Relaxed structures: Fe5Co2Ni3

The amount of Pt in Fe5Co2Ni3 was varied, by putting it in place of one Fe atom (site 2 of 3) in cells of 20 and 10 atoms. In each cell the atoms and the lattice relaxed.

Pt substituting for Fe (site 2 of 3) in Fe5Co2Ni3 (P2/m), 10% Pt, spin-polarized, relaxed in PBEsol:
{"group": "C2/m", "cell": {"a": 8.637, "b": 4.989, "c": 10.639, "beta": 105.98}, "sites": [["Co", "8j", 0.1523, 0.2518, 0.204], ["Fe", "2b", 0, 0.5, 0], ["Fe", "4i", 0.0976, 0.5, 0.7966], ["Fe", "4i", 0.1005, 0, 0.7957], ["Fe", "4i", 0.2005, 0, 0.5976], ["Fe", "4i", 0.2008, 0.5, 0.5996], ["Ni", "4e", 0.25, 0.25, 0], ["Ni", "8j", 0.0497, 0.2505, 0.4016], ["Pt", "2a", 0, 0, 0]]}

Pt substituting for Fe (site 2 of 3) in Fe5Co2Ni3 (P2/m), 20% Pt, spin-polarized, relaxed in PBEsol:
10
Lattice="0 -2.546 0 -4.3208 0 -0.0203 1.333 0 -10.2731" pbc="T T T"
Co 0.616 -1.273 -8.153
Fe -1.523 0 -8.16
Ni -2.213 -1.273 -6.153
Fe -0.049 0 -6.138
Fe -2.939 0 -4.155
Ni -0.775 -1.273 -4.141
Co -3.604 -1.273 -2.141
Fe -1.464 0 -2.133
Ni -2.16 -1.273 -0.01
Pt 0 0 0
